Trigonal CsRbZn2Bi2 from first principles

This crystal was built from CsRbZn2As2 (P-3m1) by replacing As by Bi.

How was it computed?
The geometry is from r2SCAN (VASP, 450 eV cutoff) under symmetry constraints. Values from PBEsol (VASP), the machine-learned potential PET-OMat-S and PBEsol+D3(BJ) (GPAW) follow a separate relaxation.

Computing times, on virtual CPUs of a shared Intel Xeon server
Method | k-points | One run
r2SCAN (VASP) | 7×7×3 | not given
PBEsol (VASP) | 7×7×3 | not given
PBEsol+D3(BJ) (GPAW) | 7×7×3 | 2.1 min on 2 CPUs
TASK (GPAW) | 7×7×3 | 6.8 min on 8 CPUs
Hartree-Fock (VASP) | 4×4×1 | not given
HSE06 (VASP) | 4×4×2 | not given
PET-OMat-S | n/a | under 1 s on 1 CPU
One run is the wall time to compute the 6-atom cell from scratch, at fixed geometry with those k-points, plus any analysis of its bands, orbitals and charges, which differs between methods. Semilocal runs correct the energies, forces and stresses of HSE06 (VASP) for a coarse k-mesh, and a single run's time leaves them out.

What does the calculation predict?
Formation energy (eV/atom): r2SCAN gives −0.383, PBEsol gives −0.260, PET-OMat-S gives −0.254, PBEsol+D3(BJ) gives −0.230
Volume per atom (Å³): r2SCAN gives 37.78, PBEsol gives 36.67, PET-OMat-S gives 39.78, PBEsol+D3(BJ) gives 34.34
Bulk modulus (GPa): PBEsol gives 23, PET-OMat-S gives 18
Shear modulus (GPa): PBEsol gives 14, PET-OMat-S gives 12
Debye temperature from elasticity (K): PBEsol gives 153, PET-OMat-S gives 145
Highest TO phonon at Γ (cm⁻¹): PBEsol gives 163, PET-OMat-S gives 147

It has no band gap in r2SCAN. It has none in HSE06 either. mBJ in the program VASP has no result, as it failed a test of convergence.

What is known of its stability?
At 0 K, PBEsol finds no imaginary vibration at the zone centre.

Where are the atoms?
Trigonal, P-3m1 (No. 164), with a = 4.714 Å, c = 11.780 Å
Zn 2d (1/3, 2/3, 0.2614)
Bi 2d (2/3, 1/3, 0.2589)
Rb 1b (0, 0, 1/2)
Cs 1a (0, 0, 0)